Relaxed structures: LiSr4B3N6

In LiSr4B3N6, every Sr atom was replaced by Ca or Ba. Each began in the structure of LiSr4B3N6, and the atoms and the lattice relaxed within its symmetry.

LiSr4B3N6 (Im-3m), relaxed in r2SCAN0 (VASP):
{"group": "Im-3m", "cell": {"a": 7.432}, "sites": [["B", "6b", 0, 0, 0.5], ["Li", "2a", 0, 0, 0], ["N", "12e", 0, 0, 0.3205], ["Sr", "8c", 0.25, 0.25, 0.25]]}

LiCa4B3N6 (Im-3m), relaxed in r2SCAN0 (VASP):
{"group": "Im-3m", "cell": {"a": 7.083}, "sites": [["B", "6b", 0, 0, 0.5], ["Ca", "8c", 0.25, 0.25, 0.25], ["Li", "2a", 0, 0, 0], ["N", "12e", 0, 0, 0.313]]}

LiBa4B3N6 (Im-3m), unstable to distortion according to a learned potential, relaxed in r2SCAN (our DFT code):
{"group": "Im-3m", "cell": {"a": 7.856}, "sites": [["B", "6b", 0, 0, 0.5], ["Ba", "8c", 0.25, 0.25, 0.25], ["Li", "2a", 0, 0, 0], ["N", "12e", 0, 0, 0.3283]]}

LiBa4B3N6 (Im-3m), unstable to distortion according to a learned potential, relaxed in LDA (our DFT code):
{"group": "Im-3m", "cell": {"a": 7.693}, "sites": [["B", "6b", 0, 0, 0.5], ["Ba", "8c", 0.25, 0.25, 0.25], ["Li", "2a", 0, 0, 0], ["N", "12e", 0, 0, 0.3252]]}

LiBa4B3N6 (Im-3m), unstable to distortion according to a learned potential, relaxed in r2SCAN+SOC (our DFT code):
{"group": "Im-3m", "cell": {"a": 7.858}, "sites": [["B", "6b", 0, 0, 0.5], ["Ba", "8c", 0.25, 0.25, 0.25], ["Li", "2a", 0, 0, 0], ["N", "12e", 0, 0, 0.3283]]}

LiBa4B3N6 (Im-3m), unstable to distortion according to a learned potential, relaxed in r2SCAN0 (VASP):
{"group": "Im-3m", "cell": {"a": 7.834}, "sites": [["B", "6b", 0, 0, 0.5], ["Ba", "8c", 0.25, 0.25, 0.25], ["Li", "2a", 0, 0, 0], ["N", "12e", 0, 0, 0.3288]]}

LiCa4B3N6 (Im-3m), held on the lattice of LiSr4B3N6, relaxed in r2SCAN (our DFT code):
{"group": "Im-3m", "cell": {"a": 7.445}, "sites": [["B", "6b", 0, 0, 0.5], ["Ca", "8c", 0.25, 0.25, 0.25], ["Li", "2a", 0, 0, 0], ["N", "12e", 0, 0, 0.3188]]}

LiCa4B3N6 (Im-3m), held on the lattice of LiSr4B3N6, relaxed in PBEsol (VASP):
{"group": "Im-3m", "cell": {"a": 7.396}, "sites": [["B", "6b", 0, 0, 0.5], ["Ca", "8c", 0.25, 0.25, 0.25], ["Li", "2a", 0, 0, 0], ["N", "12e", 0, 0, 0.3167]]}

LiCa4B3N6 (Im-3m), held on the lattice of LiSr4B3N6, relaxed in LDA (our DFT code):
{"group": "Im-3m", "cell": {"a": 7.301}, "sites": [["B", "6b", 0, 0, 0.5], ["Ca", "8c", 0.25, 0.25, 0.25], ["Li", "2a", 0, 0, 0], ["N", "12e", 0, 0, 0.3158]]}

LiCa4B3N6 (Im-3m), held on the lattice of LiSr4B3N6, relaxed in HSE06 (our DFT code):
{"group": "Im-3m", "cell": {"a": 7.442}, "sites": [["B", "6b", 0, 0, 0.5], ["Ca", "8c", 0.25, 0.25, 0.25], ["Li", "2a", 0, 0, 0], ["N", "12e", 0, 0, 0.3192]]}

LiCa4B3N6 (Im-3m), held on the lattice of LiSr4B3N6, relaxed in r2SCAN0 (VASP):
{"group": "Im-3m", "cell": {"a": 7.431}, "sites": [["B", "6b", 0, 0, 0.5], ["Ca", "8c", 0.25, 0.25, 0.25], ["Li", "2a", 0, 0, 0], ["N", "12e", 0, 0, 0.3195]]}
